Relaxed structures: CaWO4

In CaWO4, one Ca atom in 4 was replaced by Mg, Ba or Lu. All runs used one cell of 24 atoms, in which the atoms and the lattice relaxed.

CaWO4 (C2/c), relaxed in BEEF-vdW (VASP):
{"group": "C2/c", "cell": {"a": 7.548, "b": 11.624, "c": 5.339, "beta": 134.94}, "sites": [["Ca", "4e", 0, 0.3749, 0.75], ["O", "8f", 0.1479, 0.2096, 0.1556], ["O", "8f", 0.2425, 0.0402, 0.6409], ["W", "4e", 0, 0.1247, 0.25]]}

CaWO4 (C2/c), relaxed in r2SCAN+D3(BJ)-ATM (our DFT code):
{"group": "C2/c", "cell": {"a": 7.386, "b": 11.289, "c": 5.225, "beta": 134.94}, "sites": [["Ca", "4e", 0, 0.3749, 0.75], ["O", "8f", 0.1546, 0.2113, 0.1633], ["O", "8f", 0.2415, 0.0386, 0.6467], ["W", "4e", 0, 0.1246, 0.25]]}

Mg substituting for Ca in CaWO4 (C2/c), 1 in 4, relaxed in r2SCAN (our DFT code):
24
Lattice="-2.5856 -2.5875 5.5738 2.5856 2.5875 5.5738 -5.1813 5.1851 0" pbc="T T T"
O -1.357 0.818 1.794
O -3.881 4.323 1.868
W -2.588 0.003 2.794
Mg -5.179 2.595 2.791
Ca -0.003 2.59 2.793
O -1.742 -1.296 3.702
O -3.434 1.301 3.702
O -1.761 3.965 3.785
O -3.425 6.4 3.785
O -0.825 1.212 4.609
O -4.407 3.863 4.567
W -5.206 0.043 5.57
Ca -2.599 2.604 5.575
W -5.152 5.147 5.57
Ca -2.587 7.761 5.575
O -1.218 -0.853 6.566
O -3.958 0.858 6.566
O -1.311 4.436 6.55
O -3.876 5.929 6.55
O -1.234 1.774 7.368
O -3.891 3.454 7.442
W -5.179 2.595 8.353
O -3.364 3.914 10.141
O -1.766 1.38 10.183

Mg substituting for Ca in CaWO4 (C2/c), 1 in 4, relaxed in PBEsol (our DFT code) (doubtful: it relaxed to a cell whose proportions differ from the given one's by over 8%):
24
Lattice="-2.5711 -2.5789 5.5297 2.5711 2.5789 5.5297 -5.1682 5.1838 0" pbc="T T T"
Ca -5.16 5.173 0.002
O -1.352 0.825 1.773
O -3.872 4.314 1.84
W -2.578 0.007 2.785
Mg -5.162 2.598 2.767
Ca -0.007 2.585 2.769
O -1.721 -1.293 3.69
O -3.434 1.306 3.69
O -1.745 3.963 3.769
O -3.436 6.392 3.769
O -4.382 3.86 4.517
O -0.84 1.21 4.558
Ca -2.592 2.603 5.532
W -5.138 5.145 5.517
O -1.211 -0.857 6.524
O -3.944 0.87 6.524
O -1.313 4.423 6.507
O -3.868 5.932 6.507
O -1.232 1.767 7.303
O -3.88 3.462 7.37
W -5.162 2.598 8.289
O -3.37 3.916 10.047
O -1.744 1.381 10.087
W -2.614 2.631 11.046

Mg substituting for Ca in CaWO4 (C2/c), 1 in 4, relaxed in BEEF-vdW (VASP):
24
Lattice="-2.6314 -2.6328 5.6968 2.6314 2.6328 5.6968 -5.2759 5.2788 0" pbc="T T T"
Ca -5.264 5.265 0.002
O -1.37 0.809 1.843
O -3.951 4.429 1.923
Mg -5.273 2.643 2.863
Ca -0.003 2.636 2.854
W -2.641 5.275 2.852
O -1.799 -1.317 3.77
O -3.471 1.324 3.77
O -1.819 4.024 3.861
O -3.464 6.527 3.861
O -0.807 1.247 4.728
O -4.513 3.931 4.67
W -5.298 0.046 5.69
Ca -2.65 2.653 5.699
W -5.247 5.239 5.69
O -1.251 -0.839 6.69
O -4.019 0.846 6.69
O -1.337 4.546 6.689
O -3.945 6.005 6.689
O -1.267 1.83 7.54
O -3.963 3.489 7.62
W -0.003 2.636 8.543
O -1.831 1.392 10.425
O -3.401 3.988 10.367

Mg substituting for Ca in CaWO4 (C2/c), 1 in 4, relaxed in r2SCAN+D3(BJ)-ATM (our DFT code):
24
Lattice="-2.5745 -2.5787 5.5499 2.5745 2.5787 5.5499 -5.1658 5.1741 0" pbc="T T T"
O -1.354 0.822 1.784
O -3.872 4.306 1.859
W -2.579 0.004 2.788
Mg -5.162 2.591 2.778
Ca -0.004 2.583 2.781
O -1.725 -1.294 3.688
O -3.432 1.303 3.688
O -1.749 3.958 3.774
O -3.426 6.382 3.774
O -4.387 3.853 4.544
O -0.834 1.207 4.583
W -5.187 0.047 5.542
W -5.136 5.135 5.542
Ca -2.591 2.598 5.551
Ca -2.583 7.742 5.551
O -1.211 -0.857 6.543
O -3.947 0.865 6.543
O -1.31 4.419 6.524
O -3.864 5.92 6.524
O -1.229 1.765 7.334
O -3.876 3.455 7.409
W -5.162 2.591 8.317
O -1.749 1.38 10.133
O -3.362 3.908 10.094

Mg substituting for Ca in CaWO4 (C2/c), 1 in 4, relaxed in HSE06 (our DFT code):
24
Lattice="-2.5922 -2.5953 5.5977 2.5922 2.5953 5.5977 -5.2035 5.2097 0" pbc="T T T"
O -1.362 0.803 1.814
O -3.887 4.364 1.88
W -2.597 0.005 2.808
Mg -5.199 2.61 2.83
Ca -0.005 2.6 2.803
O -1.765 -1.292 3.715
O -3.429 1.301 3.715
O -1.785 3.984 3.793
O -3.429 6.426 3.793
O -0.81 1.216 4.637
O -4.44 3.885 4.588
W -5.222 0.05 5.586
Ca -2.609 2.619 5.601
W -5.175 5.169 5.586
Ca -2.604 7.791 5.601
O -1.221 -0.835 6.579
O -3.973 0.844 6.579
O -1.309 4.474 6.568
O -3.904 5.936 6.568
O -1.239 1.802 7.411
O -3.918 3.451 7.478
W -5.199 2.61 8.394
O -1.792 1.388 10.235
O -3.365 3.93 10.186

Mg substituting for Ca in CaWO4 (C2/c), 1 in 4, relaxed in HISS (our DFT code):
24
Lattice="-2.5805 -2.5842 5.5506 2.5805 2.5842 5.5506 -5.1794 5.1868 0" pbc="T T T"
O -1.366 0.809 1.795
O -3.864 4.335 1.859
W -2.585 0.005 2.788
Mg -5.175 2.598 2.797
Ca -0.005 2.589 2.779
O -1.748 -1.281 3.689
O -3.422 1.29 3.689
O -1.767 3.977 3.765
O -3.422 6.387 3.765
O -4.41 3.873 4.548
O -0.816 1.2 4.593
W -5.201 0.05 5.541
W -5.149 5.146 5.541
Ca -2.595 2.606 5.553
Ca -2.593 7.759 5.553
O -1.205 -0.841 6.531
O -3.965 0.851 6.531
O -1.299 4.444 6.516
O -3.89 5.92 6.516
O -1.224 1.785 7.346
O -3.905 3.445 7.409
W -5.175 2.598 8.319
O -1.773 1.393 10.144
O -3.359 3.907 10.099

Ba substituting for Ca in CaWO4 (C2/c), 1 in 4, relaxed in r2SCAN (our DFT code):
24
Lattice="-2.666 -2.6808 5.8096 2.666 2.6808 5.8096 -5.3686 5.3982 0" pbc="T T T"
Ca -0.027 0.027 0.002
O -3.958 4.7 1.842
O -1.365 0.792 1.973
W -2.675 0.009 2.92
Ba -5.359 2.708 2.918
O -1.962 4.042 3.829
O -3.424 6.736 3.829
O -1.927 -1.217 3.979
O -3.423 1.235 3.979
O -0.803 1.36 4.795
O -4.517 4.241 4.898
W -0.053 0.086 5.803
Ca -2.657 2.672 5.812
W 0.034 5.294 5.803
O -1.32 -0.718 6.773
O -4.03 0.736 6.773
O -1.197 4.441 6.775
O -4.19 6.337 6.775
O -4.095 3.397 7.651
O -1.319 1.907 7.783
Ca -2.675 0.009 8.698
W -5.359 2.708 8.7
O -1.882 1.339 10.605
O -3.536 3.856 10.707

Ba substituting for Ca in CaWO4 (C2/c), 1 in 4, relaxed in PBEsol (our DFT code) (doubtful: it relaxed to a cell whose proportions differ from the given one's by over 8%):
24
Lattice="-2.65 -2.669 5.7552 2.65 2.669 5.7552 -5.3471 5.385 0" pbc="T T T"
Ca -0.028 0.029 0.003
O -3.944 4.679 1.825
O -1.354 0.806 1.937
W -2.662 0.012 2.884
Ba -5.335 2.704 2.89
W -2.685 5.373 2.883
O -1.941 4.022 3.813
O -3.429 6.724 3.813
O -1.9 -1.208 3.946
O -3.424 1.232 3.946
O -0.812 1.362 4.738
O -4.482 4.235 4.835
W -0.054 0.087 5.743
W 0.031 5.275 5.743
Ca -2.645 2.664 5.759
O -1.317 -0.728 6.714
O -4.006 0.751 6.714
O -1.192 4.417 6.728
O -4.178 6.33 6.728
O -4.077 3.399 7.58
O -1.32 1.886 7.692
Ca -2.662 0.012 8.615
O -1.861 1.33 10.493
O -3.538 3.843 10.59

Ba substituting for Ca in CaWO4 (C2/c), 1 in 4, relaxed in BEEF-vdW (VASP):
24
Lattice="-2.7136 -2.7258 5.9726 2.7136 2.7258 5.9726 -5.4549 5.4793 0" pbc="T T T"
O -4.033 4.784 1.899
O -1.395 0.767 2.065
W -2.721 0.007 3.041
Ba -5.448 2.747 2.994
O -2.011 4.117 3.908
O -3.457 6.828 3.908
O -1.983 -1.265 4.088
O -3.458 1.279 4.088
O -0.788 1.372 4.947
O -4.625 4.265 5.048
W -0.038 0.074 5.964
Ca -2.699 2.722 5.974
Ca 2.685 2.744 5.974
W 0.024 5.391 5.964
O -1.251 4.551 6.925
O -4.218 6.393 6.925
O -1.332 -0.699 6.962
O -4.109 0.713 6.962
O -4.149 3.435 7.871
O -1.332 1.972 8.037
Ca -2.721 0.007 8.944
W -5.448 2.747 8.916
O -1.939 1.368 10.92
O -3.557 3.954 11.021

Ba substituting for Ca in CaWO4 (C2/c), 1 in 4, relaxed in r2SCAN+D3(BJ)-ATM (our DFT code):
24
Lattice="-2.6525 -2.6729 5.7827 2.6525 2.6729 5.7827 -5.352 5.3929 0" pbc="T T T"
Ca -0.026 0.026 0.003
O -3.945 4.691 1.833
O -1.359 0.799 1.961
W -2.664 0.012 2.909
Ba -5.34 2.708 2.903
O -1.949 4.032 3.817
O -3.427 6.731 3.817
O -1.907 -1.208 3.967
O -3.422 1.232 3.967
O -0.809 1.36 4.769
O -4.489 4.242 4.868
W -0.054 0.086 5.77
Ca -2.65 2.67 5.786
W 0.03 5.284 5.77
O -1.315 -0.722 6.741
O -4.013 0.746 6.741
O -1.193 4.427 6.746
O -4.182 6.335 6.746
O -4.083 3.398 7.616
O -1.317 1.897 7.743
Ca -2.664 0.012 8.657
W -5.34 2.708 8.671
O -1.867 1.336 10.551
O -3.539 3.848 10.651

Ba substituting for Ca in CaWO4 (C2/c), 1 in 4, relaxed in HSE06 (our DFT code):
24
Lattice="-2.6739 -2.6897 5.8486 2.6739 2.6897 5.8486 -5.3891 5.4207 0" pbc="T T T"
O -3.976 4.732 1.865
O -1.383 0.772 2.004
Ba -5.379 2.721 2.933
W -2.684 0.01 2.961
O -1.989 4.072 3.843
O -3.421 6.749 3.843
O -1.947 -1.229 3.998
O -3.422 1.25 3.998
O -0.79 1.355 4.837
O -4.565 4.248 4.935
W -0.047 0.082 5.838
W 0.027 5.318 5.838
Ca -2.665 2.688 5.852
Ca 2.645 2.712 5.852
O -1.313 -0.697 6.816
O -4.056 0.718 6.816
O -1.216 4.487 6.797
O -4.194 6.334 6.797
O -4.108 3.399 7.714
O -1.311 1.939 7.853
W -5.379 2.721 8.75
Ca -2.684 0.01 8.756
O -1.904 1.355 10.685
O -3.518 3.883 10.784

Ba substituting for Ca in CaWO4 (C2/c), 1 in 4, relaxed in HISS (our DFT code):
24
Lattice="-2.6636 -2.6804 5.7876 2.6636 2.6804 5.7876 -5.3712 5.4049 0" pbc="T T T"
Ca -0.026 0.025 0.004
O -3.951 4.711 1.85
O -1.382 0.784 1.967
W -2.675 0.011 2.912
Ba -5.36 2.713 2.905
O -1.973 4.062 3.817
O -3.42 6.725 3.817
O -1.93 -1.209 3.951
O -3.419 1.231 3.951
O -0.799 1.347 4.782
O -4.538 4.257 4.877
W -0.053 0.086 5.778
Ca -2.659 2.678 5.791
W 0.031 5.297 5.778
O -1.304 -0.708 6.744
O -4.045 0.73 6.744
O -1.193 4.461 6.742
O -4.2 6.327 6.742
O -4.105 3.396 7.637
O -1.303 1.918 7.755
Ca -2.675 0.011 8.665
W -5.36 2.713 8.673
O -1.886 1.355 10.569
O -3.518 3.85 10.665

Lu substituting for Ca in CaWO4 (C2/c), 1 in 4, spin-polarized, relaxed in r2SCAN (our DFT code) (doubtful):
24
Lattice="-2.5649 -2.6037 5.5915 2.5649 2.6037 5.5915 -5.211 5.2885 0" pbc="T T T"
O -1.39 0.816 1.817
O -4.003 4.367 1.955
Ca -0.02 2.624 2.805
W -2.626 5.268 2.823
W -2.585 0.02 2.856
O -1.698 -1.319 3.7
O -3.473 1.36 3.7
O -1.71 3.976 3.762
O -3.542 6.561 3.762
O -0.912 1.187 4.599
O -4.407 3.93 4.621
W -5.189 5.26 5.543
Ca -2.608 2.68 5.599
Ca -2.644 7.856 5.599
O -1.2 -0.843 6.549
O -3.971 0.884 6.549
O -1.319 4.485 6.549
O -3.932 6.051 6.549
O -1.215 1.828 7.408
O -3.813 3.565 7.547
Lu -2.626 5.268 8.37
O -1.693 1.457 10.19
O -3.409 4.003 10.212
W -2.628 2.673 11.135

Lu substituting for Ca in CaWO4 (C2/c), 1 in 4, spin-polarized, relaxed in PBEsol (our DFT code) (doubtful: it relaxed to a cell whose proportions differ from the given one's by over 8%):
24
Lattice="-2.5848 -2.5921 5.5492 2.5848 2.5921 5.5492 -5.1796 5.1942 0" pbc="T T T"
O -1.365 0.851 1.79
O -3.935 4.289 1.895
W -2.587 0.002 2.803
Ca -0.002 2.595 2.779
O -1.694 -1.346 3.656
O -3.481 1.351 3.656
O -1.72 3.966 3.759
O -3.465 6.417 3.759
O -0.894 1.178 4.565
O -4.379 3.855 4.582
Ca -2.587 2.596 5.55
Ca 2.582 2.593 5.55
W -5.158 5.168 5.544
O -1.194 -0.895 6.545
O -3.981 0.9 6.545
O -1.322 4.405 6.503
O -3.863 5.978 6.503
O -1.225 1.746 7.34
O -3.834 3.502 7.444
W -5.177 2.6 8.304
Lu -2.592 5.192 8.321
O -1.695 1.419 10.115
O -3.39 3.936 10.131
W -2.612 2.623 11.093

Lu substituting for Ca in CaWO4 (C2/c), 1 in 4, spin-polarized, relaxed in BEEF-vdW (VASP):
24
Lattice="-2.6369 -2.6435 5.7376 2.6369 2.6435 5.7376 -5.2828 5.2959 0" pbc="T T T"
O -1.372 0.836 1.883
O -4.016 4.398 1.996
W -2.639 0.002 2.88
Ca -0.002 2.646 2.875
O -1.753 -1.37 3.746
O -3.525 1.374 3.746
O -1.788 4.02 3.853
O -3.499 6.568 3.853
O -0.86 1.221 4.764
O -4.494 3.932 4.756
W -5.299 0.038 5.732
Ca -2.634 2.65 5.738
Ca 2.629 2.642 5.738
W -5.262 5.263 5.732
O -1.238 -0.872 6.726
O -4.04 0.877 6.726
O -1.343 4.528 6.703
O -3.944 6.06 6.703
O -1.269 1.812 7.62
O -3.908 3.546 7.734
W -5.281 2.65 8.603
Lu -2.644 5.294 8.602
O -1.782 1.427 10.501
O -3.43 4.012 10.493

Lu substituting for Ca in CaWO4 (C2/c), 1 in 4, spin-polarized, relaxed in r2SCAN+D3(BJ)-ATM (our DFT code):
24
Lattice="-2.5446 -2.594 5.5645 2.5446 2.594 5.5645 -5.1999 5.2985 0" pbc="T T T"
O -1.383 0.822 1.812
O -3.987 4.375 1.938
Ca -0.028 2.622 2.786
W -2.628 5.271 2.828
W -2.572 0.028 2.859
O -1.671 -1.318 3.687
O -3.473 1.373 3.687
O -1.693 3.987 3.758
O -3.562 6.555 3.758
O -0.931 1.187 4.568
O -4.378 3.94 4.59
W -5.175 5.272 5.5
Ca -2.602 2.678 5.576
Ca -2.653 7.864 5.576
O -1.187 -0.84 6.517
O -3.957 0.895 6.517
O -1.325 4.481 6.517
O -3.93 6.061 6.517
O -1.217 1.827 7.376
O -3.813 3.573 7.502
Lu -2.628 5.271 8.328
O -1.669 1.462 10.133
O -3.422 4.008 10.155
W -2.625 2.676 11.064

Lu substituting for Ca in CaWO4 (C2/c), 1 in 4, spin-polarized, relaxed in HSE06 (our DFT code):
24
Lattice="-2.5565 -2.6068 5.6216 2.5565 2.6068 5.6216 -5.2246 5.3251 0" pbc="T T T"
O -1.393 0.806 1.844
O -4.007 4.407 1.978
Ca -0.028 2.635 2.825
W -2.584 0.028 2.882
W -2.64 5.297 2.867
O -1.7 -1.314 3.715
O -3.469 1.369 3.715
O -1.714 4.001 3.786
O -3.566 6.594 3.786
O -0.91 1.189 4.629
O -4.421 3.963 4.647
Ca -2.617 2.703 5.633
W -5.202 5.295 5.554
Ca -2.664 7.892 5.633
O -1.195 -0.819 6.561
O -3.974 0.875 6.561
O -1.323 4.522 6.568
O -3.957 6.072 6.568
O -1.22 1.857 7.465
O -3.83 3.581 7.6
Lu -2.64 5.297 8.408
O -1.702 1.473 10.25
O -3.416 4.025 10.268
W -2.635 2.692 11.175

Lu substituting for Ca in CaWO4 (C2/c), 1 in 4, spin-polarized, relaxed in HISS (our DFT code):
24
Lattice="-2.3991 -2.5635 5.5487 2.3991 2.5635 5.5487 -5.2077 5.5354 0" pbc="T T T"
Ca -5.192 5.528 0.065
O -1.38 0.858 1.891
O -3.954 4.618 1.935
W -2.501 0.102 3
W -2.706 5.433 3.015
O -1.464 -1.256 3.687
O -3.539 1.46 3.687
O -1.569 4.197 3.84
O -3.843 6.67 3.84
O -4.224 4.163 4.526
O -1.1 1.196 4.55
W -5.162 5.518 5.307
Ca -2.62 2.776 5.614
O -1.091 -0.779 6.407
O -3.912 0.983 6.407
O -1.386 4.625 6.447
O -4.027 6.241 6.447
O -1.224 1.91 7.439
O -3.857 3.685 7.484
Ca -2.501 0.102 8.295
Lu -2.706 5.433 8.258
O -1.504 1.571 10.099
O -3.588 4.14 10.075
W -2.649 2.786 10.856
